Trigonal Pb5S2SeTe2 from first principles

Pb5S2SeTe2 was built from Ge5S2SeTe2 (R-3m; itself made from GeTe by substitution) by replacing Ge by Pb.

How was it computed?
VASP relaxed the cell in r2SCAN, with PBE PAW potentials (S, Se, Te, Pb_d), a 500 eV cutoff, Gaussian smearing of 0.1 eV. That geometry also served for the hybrid HSE06 (VASP). A copy was also relaxed with PBEsol (VASP).

Computing times, on virtual CPUs of a shared AMD EPYC server
Method | k-points | One run
r2SCAN (VASP) | 6×6×6 | 2.5 min on 8 CPUs
PBEsol (VASP) | 6×6×6 | 2.4 min on 4 CPUs
TPSS (VASP) | 6×6×6 | 18 min on 1 CPU
TASK (VASP) | 6×6×6 | 9.2 min on 4 CPUs
HSE06 (VASP) | 4×4×4 | 43 min on 16 CPUs
One run is the wall time to compute the 10-atom cell from scratch, at fixed geometry with those k-points, plus any analysis of its bands, orbitals and charges, which differs between methods.

Spin-orbit coupling is left out of the properties listed below, though the crystal holds Pb and Te. The formation energy's elemental references include the S8 molecule.

Where are the atoms?
The crystal is trigonal (R-3m). Its primitive cell in extended XYZ format, in Å:
10
Lattice="-4.4106 0 0 2.2053 -3.8197 0 2.2053 1.2732 17.9825" pbc="T T T"
S 0 -2.546 7.354
S 0 0 10.629
Pb 0 -2.546 1.754
Pb 0 0 5.733
Pb 2.205 -1.273 8.991
Pb 0 -2.546 12.25
Pb 0 0 16.228
Se 0 0 0
Te -2.205 -1.273 3.74
Te 2.205 -1.273 14.242

What is known of its stability?
At 0 K, the machine-learned potential PET-MAD-S 1.6 finds no imaginary vibration in a supercell of 40 atoms.

What does the calculation predict?
Property | r2SCAN | HSE06 | PBEsol
Band gap (eV) | 0.81 | 0.94 | 0.34
Formation energy (eV/atom) | −0.593 | n/a | −0.464
Volume per atom (Å³) | 30.30 | n/a | 29.12
Harmonic-mean electron mass (m_e) | n/a | n/a | 0.121
Harmonic-mean hole mass (m_e) | 0.15 | n/a | 0.11

In r2SCAN the gap is nearly direct; the valence edge is mainly Pb s, Te p and Se p; the conduction edge is mainly Pb p. TASK in the program VASP disagrees on the band gap, giving 1.51 eV.